Relaxed structures from a DFT study of β-Ga2O3 (C2/m) with Al on 4.17% of the Ga sites (1.6×10²¹ cm⁻³); periodic array of neutral dopants, site beside 6 O, at the undoped r2SCAN lattice

They can include metastable forms, forms that only their symmetry keeps from distorting, and reference structures, such as a clean host or a free molecule. Many lattices were held, and may come from another functional.

A doped cell (1 Al, 23 Ga and 36 O atoms), relaxed in r2SCAN on the undoped crystal's lattice:
60
Lattice="4.7396 4.5596 5.6432 -4.7396 4.5596 -5.6432 -7.5168 4.5596 5.6385" pbc="T T T"
Ga -4.048 4.576 -3.983
O -3.571 4.559 -2.21
Ga -6.83 7.599 -1.668
O -5.838 6.077 -1.371
Ga -3.923 6.087 -1.064
O -2.033 3.04 -0.358
O -2.032 6.081 -0.362
O -8.163 7.599 -0.356
O -4.09 7.599 0.345
O -4.087 4.561 0.351
O -10.224 9.12 0.35
Ga -2.188 1.526 1.042
Ga -2.188 4.554 1.042
Ga -8.333 6.08 1.044
Ga -2.2 7.599 1.04
Ga -8.333 9.118 1.044
O -0.261 1.579 1.386
O -0.261 4.5 1.386
O -6.423 6.079 1.378
O -0.291 7.599 1.37
O -6.423 9.119 1.378
Al 0.696 3.04 1.661
Ga -5.421 4.558 1.661
Ga 0.692 6.063 1.66
Ga -5.423 7.599 1.665
O -2.569 3.04 2.203
O -2.545 6.075 2.199
O -8.694 7.599 2.201
O -2.545 9.124 2.199
O -8.695 10.636 2.203
O 1.132 3.04 3.377
O -4.949 4.564 3.437
O 1.169 6.08 3.434
O -4.955 7.599 3.446
O -4.949 10.634 3.437
Ga -2.096 6.08 3.981
Ga -8.218 7.599 3.972
Ga -2.096 9.118 3.981
Ga -8.212 10.64 3.971
O -1.098 4.562 4.272
O -7.222 6.08 4.264
O -1.098 7.599 4.268
O -7.222 9.119 4.264
O -7.216 12.159 4.258
Ga 0.817 4.552 4.579
Ga -5.32 6.082 4.608
Ga 0.812 7.599 4.598
Ga -5.32 9.117 4.608
Ga -5.308 12.159 4.59
O 2.708 4.558 5.281
O -3.433 6.087 5.291
O -3.433 9.111 5.291
O 0.653 6.078 5.994
O -5.525 7.599 6.047
O -5.485 10.638 5.993
Ga -3.605 7.599 6.692
O -1.687 7.599 7.021
Ga -0.681 6.081 7.304
O -3.955 9.123 7.846
Ga -3.473 9.118 9.614

A doped cell (1 Al, 23 Ga and 36 O atoms), relaxed in r2SCAN on the undoped crystal's lattice:
60
Lattice="4.7396 4.5596 5.6432 -4.7396 4.5596 -5.6432 -7.5168 4.5596 5.6385" pbc="T T T"
Ga -4.039 4.562 -3.982
O -3.553 4.562 -2.211
Ga -6.831 7.597 -1.667
O -5.839 6.073 -1.377
Ga -3.928 6.077 -1.046
O -2.037 3.039 -0.355
O -2.034 6.077 -0.362
O -8.166 7.598 -0.358
O -4.1 4.555 0.354
O -4.095 7.598 0.353
O -10.212 9.129 0.351
Ga -2.203 1.518 1.045
Ga -2.204 4.557 1.046
Ga -2.202 7.597 1.041
Ga -8.335 9.135 1.05
Ga -8.336 6.065 1.051
O -0.289 1.525 1.37
O -0.289 4.552 1.37
O -6.43 6.079 1.371
O -0.292 7.599 1.375
O -6.43 9.12 1.371
Ga 0.724 3.039 1.66
Ga -5.449 4.546 1.653
Ga 0.7 6.076 1.661
Ga -5.432 7.599 1.658
O -2.564 3.038 2.202
O -2.562 6.078 2.203
O -8.696 7.6 2.2
O -2.561 9.117 2.202
O -8.659 10.703 2.167
O 1.171 3.038 3.441
O -4.954 4.56 3.428
O 1.186 6.074 3.433
O -4.963 7.6 3.434
O -4.954 10.639 3.428
Ga -2.096 6.084 3.981
Ga -8.22 7.599 3.975
Ga -2.097 9.11 3.981
Ga -8.223 10.648 3.953
O -1.099 4.562 4.266
O -7.224 6.074 4.255
O -1.083 7.597 4.252
O -7.225 9.124 4.254
O -7.216 12.159 4.277
Ga 0.812 4.56 4.597
Ga -5.311 6.082 4.593
Ga 0.82 7.599 4.591
Ga -5.312 9.118 4.595
Ga -5.307 12.16 4.591
O 2.705 4.559 5.281
O -3.419 6.133 5.304
O -3.419 9.065 5.305
O 0.64 6.082 5.997
O -5.433 7.6 6.017
O -5.473 10.629 5.995
Al -3.59 7.599 6.657
O -1.738 7.599 6.997
Ga -0.708 6.093 7.297
O -3.918 9.055 7.81
Ga -3.483 9.109 9.597
